Relaxed structures: TlInAsBr

Biaxial strain was applied to TlInAsBr in the (100) plane. Positive strain is tensile. The atoms and the rest of the lattice relaxed, so that the only stress is the imposed one.

TlInAsBr (Fmmm), -2% biaxial strain in the (100) plane, relaxed in PBEsol (GPAW):
{"group": "Fmmm", "cell": {"a": 7.147, "b": 10.612, "c": 11.409}, "sites": [["As", "8i", 0, 0, 0.3093], ["Br", "8h", 0, 0.1775, 0], ["In", "8g", 0.2124, 0, 0.5], ["Tl", "8f", 0.25, 0.25, 0.25]]}

TlInAsBr (Fmmm), -1% biaxial strain in the (100) plane, relaxed in PBEsol (GPAW):
{"group": "Fmmm", "cell": {"a": 7.1, "b": 10.72, "c": 11.526}, "sites": [["As", "8i", 0, 0, 0.3111], ["Br", "8h", 0, 0.1768, 0], ["In", "8g", 0.2128, 0, 0.5], ["Tl", "8f", 0.25, 0.25, 0.25]]}

TlInAsBr (Fmmm), +1% biaxial strain in the (100) plane, relaxed in PBEsol (GPAW):
{"group": "Fmmm", "cell": {"a": 7.009, "b": 10.937, "c": 11.759}, "sites": [["As", "8i", 0, 0, 0.3144], ["Br", "8h", 0, 0.1754, 0], ["In", "8g", 0.2137, 0, 0.5], ["Tl", "8f", 0.25, 0.25, 0.25]]}

TlInAsBr (Fmmm), +2% biaxial strain in the (100) plane, relaxed in PBEsol (GPAW):
{"group": "Fmmm", "cell": {"a": 6.969, "b": 11.045, "c": 11.875}, "sites": [["As", "8i", 0, 0, 0.316], ["Br", "8h", 0, 0.1747, 0], ["In", "8g", 0.2141, 0, 0.5], ["Tl", "8f", 0.25, 0.25, 0.25]]}

TlInAsBr (Fmmm), +2% biaxial strain in the (100) plane, other dimensions held, relaxed in PBEsol (GPAW):
{"group": "Fmmm", "cell": {"a": 7.053, "b": 11.045, "c": 11.875}, "sites": [["As", "8i", 0, 0, 0.3163], ["Br", "8h", 0, 0.1728, 0], ["In", "8g", 0.2129, 0, 0.5], ["Tl", "8f", 0.25, 0.25, 0.25]]}
